Relaxed structures: FeTe2

Hydrostatic pressure was applied to FeTe2. The atoms and the lattice relaxed at each pressure.

FeTe2 (Pnnm), relaxed in r2SCAN (VASP):
{"group": "Pnnm", "cell": {"a": 5.243, "b": 6.241, "c": 3.877}, "sites": [["Fe", "2a", 0, 0, 0], ["Te", "4g", 0.2244, 0.3628, 0]]}

FeTe2 (Pnnm), relaxed in LDA (GPAW):
{"group": "Pnnm", "cell": {"a": 5.124, "b": 6.096, "c": 3.788}, "sites": [["Fe", "2a", 0, 0, 0], ["Te", "4g", 0.2283, 0.36, 0]]}

FeTe2 (Pnnm), relaxed in MS2 (VASP):
{"group": "Pnnm", "cell": {"a": 5.186, "b": 6.197, "c": 3.858}, "sites": [["Fe", "2a", 0, 0, 0], ["Te", "4g", 0.2225, 0.3636, 0]]}

FeTe2 (Pnnm), relaxed in mBEEF (VASP):
{"group": "Pnnm", "cell": {"a": 5.164, "b": 6.178, "c": 3.864}, "sites": [["Fe", "2a", 0, 0, 0], ["Te", "4g", 0.2238, 0.3638, 0]]}

FeTe2 (Pnnm), at 1.5 GPa, relaxed in r2SCAN (VASP):
{"group": "Pnnm", "cell": {"a": 5.216, "b": 6.212, "c": 3.857}, "sites": [["Fe", "2a", 0, 0, 0], ["Te", "4g", 0.2243, 0.3626, 0]]}

FeTe2 (Pnnm), at 1.5 GPa, relaxed in PBEsol (VASP):
{"group": "Pnnm", "cell": {"a": 5.15, "b": 6.137, "c": 3.817}, "sites": [["Fe", "2a", 0, 0, 0], ["Te", "4g", 0.2279, 0.3603, 0]]}

FeTe2 (Pnnm), at 1.5 GPa, relaxed in LDA (GPAW):
{"group": "Pnnm", "cell": {"a": 5.102, "b": 6.073, "c": 3.773}, "sites": [["Fe", "2a", 0, 0, 0], ["Te", "4g", 0.228, 0.3599, 0]]}

FeTe2 (Pnnm), at 1.5 GPa, relaxed in mBEEF (VASP):
{"group": "Pnnm", "cell": {"a": 5.139, "b": 6.149, "c": 3.843}, "sites": [["Fe", "2a", 0, 0, 0], ["Te", "4g", 0.2239, 0.3634, 0]]}

FeTe2 (Pnnm), at 3 GPa, relaxed in r2SCAN (VASP):
{"group": "Pnnm", "cell": {"a": 5.192, "b": 6.185, "c": 3.839}, "sites": [["Fe", "2a", 0, 0, 0], ["Te", "4g", 0.2243, 0.3623, 0]]}

FeTe2 (Pnnm), at 3 GPa, relaxed in PBEsol (VASP):
{"group": "Pnnm", "cell": {"a": 5.128, "b": 6.114, "c": 3.801}, "sites": [["Fe", "2a", 0, 0, 0], ["Te", "4g", 0.2277, 0.3602, 0]]}

FeTe2 (Pnnm), at 3 GPa, relaxed in LDA (GPAW):
{"group": "Pnnm", "cell": {"a": 5.081, "b": 6.051, "c": 3.759}, "sites": [["Fe", "2a", 0, 0, 0], ["Te", "4g", 0.2278, 0.3598, 0]]}

FeTe2 (Pnnm), at 3 GPa, relaxed in mBEEF (VASP):
{"group": "Pnnm", "cell": {"a": 5.116, "b": 6.121, "c": 3.823}, "sites": [["Fe", "2a", 0, 0, 0], ["Te", "4g", 0.2241, 0.363, 0]]}

FeTe2 (Pnnm), at 4.5 GPa, relaxed in r2SCAN (VASP):
{"group": "Pnnm", "cell": {"a": 5.169, "b": 6.159, "c": 3.822}, "sites": [["Fe", "2a", 0, 0, 0], ["Te", "4g", 0.2243, 0.3622, 0]]}

FeTe2 (Pnnm), at 4.5 GPa, relaxed in PBEsol (VASP):
{"group": "Pnnm", "cell": {"a": 5.107, "b": 6.091, "c": 3.786}, "sites": [["Fe", "2a", 0, 0, 0], ["Te", "4g", 0.2275, 0.3601, 0]]}

FeTe2 (Pnnm), at 4.5 GPa, relaxed in LDA (GPAW):
{"group": "Pnnm", "cell": {"a": 5.061, "b": 6.031, "c": 3.745}, "sites": [["Fe", "2a", 0, 0, 0], ["Te", "4g", 0.2276, 0.3597, 0]]}

FeTe2 (Pnnm), at 4.5 GPa, relaxed in MS2 (VASP):
{"group": "Pnnm", "cell": {"a": 5.118, "b": 6.118, "c": 3.802}, "sites": [["Fe", "2a", 0, 0, 0], ["Te", "4g", 0.2228, 0.3627, 0]]}

FeTe2 (Pnnm), at 4.5 GPa, relaxed in mBEEF (VASP):
{"group": "Pnnm", "cell": {"a": 5.094, "b": 6.096, "c": 3.805}, "sites": [["Fe", "2a", 0, 0, 0], ["Te", "4g", 0.2242, 0.3627, 0]]}
